Relaxed structures: Sc3In2Te6

Films of Sc3In2Te6 were cut with (010) or (110) faces. Each has the bulk's composition, and bare surfaces. Indices refer to the conventional cell of the ordered crystal (C2/m). The in-plane lattice was held at the bulk's, and all atoms relaxed.

Sc3In2Te6 (C2/m), relaxed in PBEsol:
{"group": "C2/m", "cell": {"a": 7.115, "b": 12.327, "c": 7.917, "beta": 107.68}, "sites": [["In", "4h", 0, 0.1656, 0.5], ["Sc", "2a", 0, 0, 0], ["Sc", "4g", 0, 0.3305, 0], ["Te", "4i", 0.2415, 0.5, 0.2183], ["Te", "8j", 0.2417, 0.167, 0.2238]]}

The (010) surface of Sc3In2Te6 (C2/m), 12.3 Å film, relaxed in r2SCAN:
22
Lattice="7.955 -0.0531 0 -2.197 6.9342 0 0 0 23.3237" pbc="T T F"
Te 5.86 1.618 6.205
In 2.879 3.441 6.242
Te -0.103 5.263 6.205
Sc 0 0 6.86
Sc -1.099 3.467 8.159
Te 1.279 1.776 8.62
Te 4.478 5.105 8.62
Te 5.619 1.797 10.576
Te 0.139 5.084 10.576
Sc 0 0 10.686
In 2.879 3.441 10.864
In 3.977 -0.027 12.46
Sc -1.099 3.467 12.637
Te 1.238 1.617 12.748
Te 4.52 5.264 12.748
Te 5.577 1.638 14.704
Te 0.181 5.243 14.704
Sc 0 0 15.165
Sc -1.099 3.467 16.463
In 3.977 -0.027 17.082
Te 0.996 1.796 17.119
Te 4.762 5.085 17.119

The (010) surface of Sc3In2Te6 (C2/m), 12.3 Å film, relaxed in PBEsol:
22
Lattice="7.9165 -0.0113 0 -2.151 6.7826 0 0 0 23.3237" pbc="T T F"
Te 5.803 1.641 6.331
Te -0.038 5.13 6.331
In 2.883 3.386 6.402
Sc 0 0 6.914
Sc -1.076 3.391 8.288
Te 1.29 1.723 8.677
Te 4.475 5.048 8.677
Te 5.6 1.788 10.581
Te 0.165 4.983 10.581
Sc 0 0 10.712
In 2.883 3.386 10.864
In 3.958 -0.006 12.459
Sc -1.076 3.391 12.612
Te 1.241 1.592 12.742
Te 4.525 5.179 12.742
Te 5.551 1.657 14.647
Te 0.215 5.114 14.647
Sc 0 0 15.036
Sc -1.076 3.391 16.409
In 3.958 -0.006 16.922
Te 1.038 1.739 16.993
Te 4.728 5.032 16.993

The (110) surface of Sc3In2Te6 (C2/m), 11.9 Å film, relaxed in r2SCAN:
22
Lattice="7.9549 -0.0256 0 -1.0985 7.1905 0 0 0 23.7938" pbc="T T F"
Te 1.571 2.576 6.271
In 4.414 2.005 7.375
Te 6.388 4.854 7.36
Sc 0.835 0.192 7.497
Te 2.159 6.406 8.488
Sc 0.798 3.778 8.765
Te 7.537 1.246 9.727
In 5.072 5.6 9.892
Te 3.22 2.988 10.26
Sc 2.118 0.349 10.981
Te -0.262 4.932 11.415
Te 3.453 6.576 12.379
Sc 2.172 3.969 12.813
Te 1.07 1.33 13.534
In 6.074 5.883 13.902
Te 4.707 3.046 14.066
Sc 3.492 0.54 15.029
Te 1.032 5.102 15.306
Sc 3.455 4.126 16.297
In -0.124 2.313 16.419
Te 4.758 6.629 16.434
Te 2.719 1.742 17.523

The (110) surface of Sc3In2Te6 (C2/m), 11.9 Å film, relaxed in PBEsol:
22
Lattice="7.9165 -0.0054 0 -1.0755 7.0348 0 0 0 23.7938" pbc="T T F"
Te 1.691 2.567 6.381
Te 6.477 4.711 7.394
Sc 0.91 0.185 7.55
In 4.468 2.019 7.563
Te 2.241 6.274 8.55
Sc 0.87 3.703 8.862
Te 7.518 1.237 9.741
In 5.093 5.496 9.876
Te 3.267 2.93 10.329
Sc 2.122 0.327 10.989
Te -0.254 4.804 11.435
Te 3.458 6.467 12.358
Sc 2.158 3.909 12.804
Te 1.012 1.306 13.465
In 6.027 5.77 13.918
Te 4.679 2.994 14.053
Sc 3.409 0.534 14.932
Te 0.963 4.998 15.244
In -0.188 2.218 16.23
Sc 3.37 4.052 16.244
Te 4.644 6.555 16.4
Te 2.589 1.67 17.413
